Ga3Al5N7P (P3m1)

Ga3Al5N7P was derived from In3Al5N7P (P3m1; itself made from AlN by substitution) by replacing In by Ga.

How was it computed?
Structure relaxed by r2SCAN in the program VASP. Relaxed separately: PBEsol (VASP) and the machine-learned potential PET-OMAD-S.

Computing times, on virtual CPUs of a shared AMD EPYC server
Method | k-points | One run
r2SCAN (VASP) | 12×12×2 | 3.6 min on 4 CPUs
PBEsol (VASP) | 12×12×2 | 3.9 min on 2 CPUs
HSE06 (VASP) | 12×12×2 | 54 min on 16 CPUs
PET-OMAD-S | n/a | under 1 s on 1 CPU
One run is the wall time to compute the 16-atom cell from scratch, at fixed geometry with those k-points, plus any analysis of its bands, orbitals and charges, which differs between methods. HSE06 (VASP) takes its exact exchange from every second k-point along each axis.

The formation energy's elemental references include orthorhombic P. The density of states is a broadened average over interpolated bands, and can be 20% or more from the value at the Fermi level itself.

Where are the atoms?
Trigonal, P3m1 (No. 156), with a = 3.204 Å, c = 21.044 Å
N 1b (1/3, 2/3, 0.2292), 1a (0, 0, 0.1130), 1b (1/3, 2/3, 0.4697), 1a (0, 0, 0.3535), 1b (1/3, 2/3, 0.7093), 1a (0, 0, 0.5935), 1a (0, 0, 0.8256)
Al 1b (1/3, 2/3, 0.1391), 1b (1/3, 2/3, 0.3793), 1b (1/3, 2/3, 0.6189), 1a (0, 0, 0.7351), 1b (1/3, 2/3, 0.8512)
P 1b (1/3, 2/3, 0.9637)
Ga 1a (0, 0, 0.2597), 1a (0, 0, 0.4994), 1a (0, 0, 0.0198)

What is known of its stability?
At 0 K, PET-OMAD-S finds no imaginary vibration in a supercell of 64 atoms.

What does the calculation predict?
Method | Formation energy (eV/atom) | Volume per atom (Å³) | Bulk modulus (GPa) | Density of states within 0.4 eV of E_F (states/eV per atom)
r2SCAN | −1.116 | 11.69 | n/a | 0.06
PBEsol | −1.002 | 11.70 | n/a | 0.07
PET-OMAD-S | −1.002 | 11.67 | 166 | n/a

It has no band gap in r2SCAN. It has none in HSE06 either.